Relaxed structures: Ta4CN

One point defect at a time was put into Ta4CN: C vacancy; N vacancy; C-on-N antisite. The perfect cell has 24 atoms. Its lattice was held, and the atoms relaxed.

A neutral C vacancy in Ta4CN (P-3m1), 24-atom cell, relaxed in PBEsol (VASP):
{"group": "P-3m1", "cell": {"a": 6.19, "c": 9.705}, "sites": [["C", "3e", 0, 0.5, 0], ["N", "1b", 0, 0, 0.5], ["N", "3f", 0, 0.5, 0.5], ["Ta", "2d", "1/3", "2/3", 0.3731], ["Ta", "2d", "1/3", "2/3", 0.8726], ["Ta", "6i", 0.1667, 0.3333, 0.6251], ["Ta", "6i", 0.168, 0.336, 0.1289]]}

A neutral C-on-N antisite in Ta4CN (P-3m1), 24-atom cell, relaxed in PBEsol (VASP):
{"group": "P-3m1", "cell": {"a": 6.19, "c": 9.705}, "sites": [["C", "1a", 0, 0, 0], ["C", "1b", 0, 0, 0.5], ["C", "3e", 0, 0.5, 0], ["N", "3f", 0, 0.5, 0.5], ["Ta", "2d", "1/3", "2/3", 0.3742], ["Ta", "2d", "1/3", "2/3", 0.8727], ["Ta", "6i", 0.1666, 0.3331, 0.6253], ["Ta", "6i", 0.1667, 0.3334, 0.128]]}
